Relaxed structures: MgHg3Zn2S6

One point defect at a time was put into MgHg3Zn2S6: S vacancy (next to 3 Hg and 1 Zn); S vacancy (next to 3 Hg and 1 Mg); Hg-on-Zn antisite (site 2 of 2). The perfect cell has 36 atoms. Its lattice was held, and the atoms relaxed.

MgHg3Zn2S6 (Cm), relaxed in HSE06:
{"group": "Cm", "cell": {"a": 14.958, "b": 4.022, "c": 9.619, "beta": 105.21}, "sites": [["Hg", "2a", 0.2197, 0, 0.4431], ["Hg", "2a", 0.2771, 0, 0.0617], ["Hg", "2a", 0.3935, 0.5, 0.7763], ["Mg", "2a", 0.1086, 0.5, 0.7199], ["S", "2a", 0.089, 0, 0.5682], ["S", "2a", 0.1396, 0, 0.1741], ["S", "2a", 0.2601, 0.5, 0.8937], ["S", "2a", 0.3281, 0.5, 0.5033], ["S", "2a", 0.4369, 0, 0.2451], ["S", "2a", 0.4964, 0, 0.8642], ["Zn", "2a", 0.0526, 0.5, 0.116], ["Zn", "2a", 0.4484, 0.5, 0.3844]]}

A neutral S vacancy (next to 3 Hg and 1 Zn) in MgHg3Zn2S6 (Cm), 36-atom cell, relaxed in HSE06:
35
Lattice="-7.4789 -6.0326 -0.0235 7.4789 -6.0326 0.0235 -2.5532 0 9.2742" pbc="T T T"
Hg 3.859 -8.018 0.568
Hg -3.476 -6.033 0.567
Hg 3.859 -4.047 0.568
Zn 0.51 -10.009 1.024
Zn 0.51 -2.057 1.024
Zn 0.475 -6.033 1.143
S -5.88 -6.033 1.626
S 1.641 -8.007 1.779
S 1.641 -4.058 1.779
S -1.575 -10.03 2.212
S -1.575 -2.036 2.212
S -1.624 -6.033 2.329
Zn 6.351 -6.033 3.242
Zn -1.751 -8.063 3.628
Zn -1.751 -4.002 3.628
Hg -5.152 -6.033 4.115
Hg 2.395 -7.48 4.384
Hg 2.395 -4.585 4.384
S -3.912 -8.224 4.648
S -3.912 -3.841 4.648
S -7.549 -6.033 5.232
S -0.102 -8.014 5.29
S -0.102 -4.051 5.29
Mg -0.246 -10.032 6.656
Mg -0.342 -6.033 6.707
Mg -0.246 -2.033 6.656
Hg 3.678 -6.033 6.829
Hg -3.607 -8.077 7.196
Hg -3.607 -3.988 7.196
S -2.345 -10.16 7.928
S -2.345 -1.906 7.928
S -2.372 -6.033 8.066
S -5.924 -8.049 8.292
S 1.539 -6.033 8.269
S -5.924 -4.017 8.292

A neutral S vacancy (next to 3 Hg and 1 Zn) in MgHg3Zn2S6 (Cm), 36-atom cell, relaxed in PBEsol:
35
Lattice="-7.4129 -5.9689 -0.0228 7.4129 -5.9689 0.0228 -2.5313 0 9.2067" pbc="T T T"
Hg 3.813 -7.927 0.556
Hg -3.462 -5.969 0.582
Hg 3.813 -4.011 0.556
Zn 0.491 -9.909 1.024
Zn 0.491 -2.029 1.024
Zn 0.463 -5.969 1.157
S -5.842 -5.969 1.622
S 1.614 -7.925 1.781
S 1.614 -4.013 1.781
S -1.571 -9.915 2.196
S -1.571 -2.023 2.196
S -1.609 -5.969 2.323
Zn 6.284 -5.969 3.205
Zn -1.729 -7.977 3.593
Zn -1.729 -3.96 3.593
Hg -5.113 -5.969 4.102
Hg 2.388 -7.412 4.344
Hg 2.388 -4.526 4.344
S -3.853 -8.135 4.617
S -3.853 -3.802 4.617
S -0.089 -7.929 5.225
S -7.496 -5.969 5.179
S -0.089 -4.009 5.225
Mg -0.255 -9.923 6.614
Mg -0.255 -2.015 6.614
Mg -0.336 -5.969 6.664
Hg 3.634 -5.969 6.653
Hg -3.553 -8.002 7.157
Hg -3.553 -3.936 7.157
S -2.339 -10.085 7.893
S -2.339 -1.852 7.893
S -2.346 -5.969 8.045
S -5.861 -7.959 8.235
S 1.557 -5.969 8.202
S -5.861 -3.979 8.235

A neutral S vacancy (next to 3 Hg and 1 Zn) in MgHg3Zn2S6 (Cm), 36-atom cell, relaxed in r2SCAN:
35
Lattice="-7.4862 -6.0017 -0.0286 7.4862 -6.0017 0.0286 -2.5493 0 9.2559" pbc="T T T"
Hg 3.844 -7.97 0.574
Hg -3.483 -6.002 0.598
Hg 3.844 -4.033 0.574
Zn 0.498 -9.962 1.024
Zn 0.498 -2.041 1.024
Zn 0.47 -6.002 1.152
S -5.906 -6.002 1.62
S 1.621 -7.971 1.783
S 1.621 -4.032 1.783
S -1.576 -9.975 2.209
S -1.576 -2.028 2.209
S -1.612 -6.002 2.338
Zn 6.359 -6.002 3.229
Zn -1.735 -8.025 3.619
Zn -1.735 -3.978 3.619
Hg -5.156 -6.002 4.114
Hg 2.434 -7.434 4.378
Hg 2.434 -4.569 4.378
S -3.885 -8.184 4.627
S -3.885 -3.819 4.627
S -7.577 -6.002 5.207
S -0.095 -7.974 5.267
S -0.095 -4.029 5.267
Mg -0.253 -9.98 6.642
Mg -0.253 -2.024 6.642
Mg -0.334 -6.002 6.695
Hg 3.693 -6.002 6.741
Hg -3.61 -8.038 7.196
Hg -3.61 -3.966 7.196
S -2.338 -10.118 7.931
S -2.338 -1.885 7.931
S -2.351 -6.002 8.075
S 1.564 -6.002 8.236
S -5.935 -8 8.265
S -5.935 -4.003 8.265

A neutral S vacancy (next to 3 Hg and 1 Mg) in MgHg3Zn2S6 (Cm), 36-atom cell, relaxed in HSE06:
35
Lattice="-7.4789 -6.0326 -0.0235 7.4789 -6.0326 0.0235 -2.5532 0 9.2742" pbc="T T T"
Hg 4.095 -7.554 0.342
Hg 4.095 -4.511 0.342
Hg -3.454 -6.033 0.53
Zn 0.549 -10.022 1.098
Zn 0.516 -6.033 1.073
Zn 0.549 -2.043 1.098
S 1.779 -7.983 1.539
S 1.779 -4.082 1.539
S -5.79 -6.033 1.583
S -1.53 -10.105 2.273
S -1.535 -6.033 2.255
S -1.53 -1.961 2.273
Zn -1.738 -8.098 3.515
Zn -1.738 -3.967 3.515
Zn 5.726 -6.033 3.696
Hg 2.328 -7.918 4.027
Hg 2.328 -4.147 4.027
Hg -5.317 -6.033 4.083
S -3.834 -8.044 4.642
S -3.834 -4.021 4.642
S 3.672 -6.033 4.974
S -0.057 -8.089 5.215
S -0.057 -3.977 5.215
S -7.543 -6.033 5.317
Mg -0.637 -6.033 6.28
Mg -0.251 -10.052 6.722
Mg -0.251 -2.013 6.722
Hg -3.676 -8.097 7.185
Hg -3.676 -3.968 7.185
S -2.35 -10.108 8.04
S -2.325 -6.033 7.976
Hg 3.444 -6.033 8.038
S -2.35 -1.957 8.04
S -5.917 -8.197 8.357
S -5.917 -3.868 8.357

A neutral S vacancy (next to 3 Hg and 1 Mg) in MgHg3Zn2S6 (Cm), 36-atom cell, relaxed in PBEsol:
35
Lattice="-7.4129 -5.9689 -0.0228 7.4129 -5.9689 0.0228 -2.5313 0 9.2067" pbc="T T T"
Hg 4.058 -7.442 0.31
Hg 4.058 -4.496 0.31
Hg -3.433 -5.969 0.53
Zn 0.52 -9.92 1.106
Zn 0.503 -5.969 1.09
Zn 0.52 -2.017 1.106
S 1.751 -7.906 1.518
S 1.751 -4.032 1.518
S -5.759 -5.969 1.57
S -1.524 -5.969 2.248
S -1.538 -10.003 2.261
S -1.538 -1.935 2.261
Zn -1.72 -8.006 3.488
Zn -1.72 -3.931 3.488
Zn 5.677 -5.969 3.67
Hg 2.303 -7.833 3.983
Hg -5.261 -5.969 4.05
Hg 2.303 -4.105 3.983
S -3.784 -7.964 4.606
S -3.784 -3.974 4.606
S 3.648 -5.969 4.972
S -0.049 -8.009 5.152
S -0.049 -3.928 5.152
S -7.48 -5.969 5.262
Mg -0.569 -5.969 6.286
Mg -0.249 -9.943 6.68
Mg -0.249 -1.995 6.68
Hg -3.627 -8.002 7.13
Hg -3.627 -3.936 7.13
Hg 3.385 -5.969 7.875
S -2.334 -10.007 8.006
S -2.293 -5.969 7.956
S -2.334 -1.931 8.006
S -5.853 -8.122 8.312
S -5.853 -3.816 8.312

A neutral S vacancy (next to 3 Hg and 1 Mg) in MgHg3Zn2S6 (Cm), 36-atom cell, relaxed in r2SCAN:
35
Lattice="-7.4862 -6.0017 -0.0286 7.4862 -6.0017 0.0286 -2.5493 0 9.2559" pbc="T T T"
Hg 4.083 -7.481 0.311
Hg 4.083 -4.522 0.311
Hg -3.456 -6.002 0.573
Zn 0.531 -9.973 1.106
Zn 0.51 -6.002 1.076
Zn 0.531 -2.03 1.106
S 1.761 -7.949 1.528
S 1.761 -4.054 1.528
S -5.818 -6.002 1.573
S -1.532 -10.053 2.273
S -1.515 -6.002 2.266
S -1.532 -1.95 2.273
Zn -1.717 -8.061 3.512
Zn -1.717 -3.942 3.512
Zn 5.749 -6.002 3.687
Hg 2.351 -7.863 4
Hg 2.351 -4.14 4
Hg -5.326 -6.002 4.079
S -3.805 -8.001 4.617
S -3.805 -4.002 4.617
S 3.715 -6.002 4.984
S -0.046 -8.05 5.199
S -0.046 -3.953 5.199
S -7.557 -6.002 5.302
Mg -0.635 -6.002 6.273
Mg -0.252 -9.996 6.714
Mg -0.252 -2.008 6.714
Hg -3.694 -8.05 7.164
Hg -3.694 -3.953 7.164
S -2.34 -10.05 8.041
S -2.311 -6.002 7.982
Hg 3.45 -6.002 8.007
S -2.34 -1.953 8.041
S -5.929 -8.159 8.346
S -5.929 -3.844 8.346

A neutral Hg-on-Zn antisite (site 2 of 2) in MgHg3Zn2S6 (Cm), 36-atom cell, relaxed in HSE06:
36
Lattice="-7.4789 -6.0326 -0.0235 7.4789 -6.0326 0.0235 -2.5532 0 9.2742" pbc="T T T"
Hg 3.958 -8.061 0.566
Hg -3.507 -6.033 0.555
Hg 3.958 -4.005 0.566
Zn 0.519 -10.032 1.052
Zn 0.49 -6.033 1.079
Zn 0.519 -2.033 1.052
S 1.651 -8.034 1.632
S -5.847 -6.033 1.6
S 1.651 -4.032 1.632
S -1.556 -9.924 2.176
S -1.556 -2.142 2.176
S -1.574 -6.033 2.257
Zn -1.757 -8.013 3.554
Hg 5.725 -6.033 3.568
Zn -1.757 -4.052 3.554
Hg 2.111 -8.069 4.137
Hg -5.262 -6.033 4.081
Hg 2.111 -3.996 4.137
S -3.846 -8.06 4.659
S -3.846 -4.005 4.659
S 3.48 -6.033 4.777
S -0.153 -8.046 5.283
S -0.153 -4.019 5.283
S -7.463 -6.033 5.35
Mg -0.196 -10.044 6.698
Mg -0.209 -6.033 6.681
Mg -0.196 -2.022 6.698
Hg -3.566 -8.037 7.19
Hg -3.566 -4.028 7.19
Hg 3.893 -6.033 7.282
S -2.251 -10.051 8.002
S -2.254 -6.033 8.017
S -2.251 -2.014 8.002
S -5.855 -8.036 8.274
S 1.588 -6.033 8.323
S -5.855 -4.029 8.274

A neutral Hg-on-Zn antisite (site 2 of 2) in MgHg3Zn2S6 (Cm), 36-atom cell, relaxed in PBEsol:
36
Lattice="-7.4129 -5.9689 -0.0228 7.4129 -5.9689 0.0228 -2.5313 0 9.2067" pbc="T T T"
Hg 3.902 -7.98 0.559
Hg -3.499 -5.969 0.554
Hg 3.902 -3.958 0.559
Zn 0.505 -9.923 1.061
Zn 0.473 -5.969 1.089
Zn 0.505 -2.015 1.061
S 1.621 -7.947 1.626
S -5.817 -5.969 1.591
S 1.621 -3.991 1.626
S -1.55 -9.807 2.152
S -1.569 -5.969 2.238
S -1.55 -2.131 2.152
Zn -1.744 -7.925 3.51
Hg 5.671 -5.969 3.521
Zn -1.744 -4.013 3.51
Hg 2.09 -7.986 4.115
Hg -5.207 -5.969 4.05
Hg 2.09 -3.952 4.115
S -3.793 -7.978 4.621
S -3.793 -3.96 4.621
S 3.46 -5.969 4.751
S -0.169 -7.961 5.22
S -0.169 -3.977 5.22
S -7.397 -5.969 5.292
Mg -0.193 -9.935 6.645
Mg -0.203 -5.969 6.628
Mg -0.193 -2.002 6.645
Hg -3.514 -7.949 7.13
Hg -3.514 -3.989 7.13
Hg 3.879 -5.969 7.235
S -2.221 -9.941 7.973
S -2.221 -5.969 7.99
S -2.221 -1.996 7.973
S -5.787 -7.948 8.209
S -5.787 -3.99 8.209
S 1.588 -5.969 8.263

A neutral Hg-on-Zn antisite (site 2 of 2) in MgHg3Zn2S6 (Cm), 36-atom cell, relaxed in r2SCAN:
36
Lattice="-7.4862 -6.0017 -0.0286 7.4862 -6.0017 0.0286 -2.5493 0 9.2559" pbc="T T T"
Hg 3.952 -8.021 0.587
Hg -3.517 -6.002 0.575
Hg 3.952 -3.983 0.587
Zn 0.521 -9.976 1.05
Zn 0.521 -2.027 1.05
Zn 0.488 -6.002 1.08
S 1.639 -7.99 1.632
S -5.875 -6.002 1.587
S 1.639 -4.013 1.632
S -1.541 -9.853 2.16
S -1.541 -2.15 2.16
S -1.56 -6.002 2.253
Zn -1.747 -7.967 3.537
Hg 5.733 -6.002 3.544
Zn -1.747 -4.036 3.537
Hg 2.109 -8.031 4.145
Hg -5.268 -6.002 4.072
Hg 2.109 -3.972 4.145
S -3.819 -8.02 4.63
S -3.819 -3.984 4.63
S 3.499 -6.002 4.775
S -0.167 -8.004 5.265
S -7.472 -6.002 5.331
S -0.167 -3.999 5.265
Mg -0.195 -9.991 6.684
Mg -0.21 -6.002 6.67
Mg -0.195 -2.012 6.684
Hg -3.571 -7.992 7.169
Hg -3.571 -4.011 7.169
Hg 3.905 -6.002 7.289
S -2.233 -9.994 8.001
S -2.239 -6.002 8.02
S -2.233 -2.01 8.001
S -5.859 -7.994 8.244
S -5.859 -4.009 8.244
S 1.591 -6.002 8.301
